Relaxed structures: SbNbCl8

Hydrostatic pressure was applied to SbNbCl8. The atoms and the lattice relaxed at each pressure.

SbNbCl8 (C2/m), unstable to distortion according to a learned potential, relaxed in PBE+D3(BJ) (VASP):
{"group": "C2/m", "cell": {"a": 11.155, "b": 5.094, "c": 10.565, "beta": 117.33}, "sites": [["Cl", "2b", 0, 0.5, 0], ["Cl", "2d", 0, 0.5, 0.5], ["Cl", "4i", 0.0042, 0, 0.279], ["Cl", "4i", 0.2313, 0, 0.6164], ["Cl", "4i", 0.249, 0.5, 0.8673], ["Nb", "2c", 0, 0, 0.5], ["Sb", "2a", 0, 0, 0]]}

SbNbCl8 (C2/m), at 0.5 GPa, relaxed in PBE+D3(BJ) (VASP):
{"group": "C2/m", "cell": {"a": 10.944, "b": 5.075, "c": 10.484, "beta": 117.53}, "sites": [["Cl", "2b", 0, 0.5, 0], ["Cl", "2d", 0, 0.5, 0.5], ["Cl", "4i", 0.0081, 0, 0.2791], ["Cl", "4i", 0.2359, 0, 0.621], ["Cl", "4i", 0.2441, 0.5, 0.8668], ["Nb", "2c", 0, 0, 0.5], ["Sb", "2a", 0, 0, 0]]}

SbNbCl8 (C2/m), at 1 GPa, relaxed in PBE+D3(BJ) (VASP):
{"group": "C2/m", "cell": {"a": 10.791, "b": 5.059, "c": 10.417, "beta": 117.7}, "sites": [["Cl", "2b", 0, 0.5, 0], ["Cl", "2d", 0, 0.5, 0.5], ["Cl", "4i", 0.0105, 0, 0.2788], ["Cl", "4i", 0.2394, 0, 0.6242], ["Cl", "4i", 0.2404, 0.5, 0.8662], ["Nb", "2c", 0, 0, 0.5], ["Sb", "2a", 0, 0, 0]]}

SbNbCl8 (C2/m), at 2 GPa, relaxed in PBE+D3(BJ) (VASP):
{"group": "C2/m", "cell": {"a": 10.562, "b": 5.031, "c": 10.316, "beta": 118.02}, "sites": [["Cl", "2b", 0, 0.5, 0], ["Cl", "2d", 0, 0.5, 0.5], ["Cl", "4i", 0.0141, 0, 0.2784], ["Cl", "4i", 0.2348, 0.5, 0.8651], ["Cl", "4i", 0.2447, 0, 0.629], ["Nb", "2c", 0, 0, 0.5], ["Sb", "2a", 0, 0, 0]]}
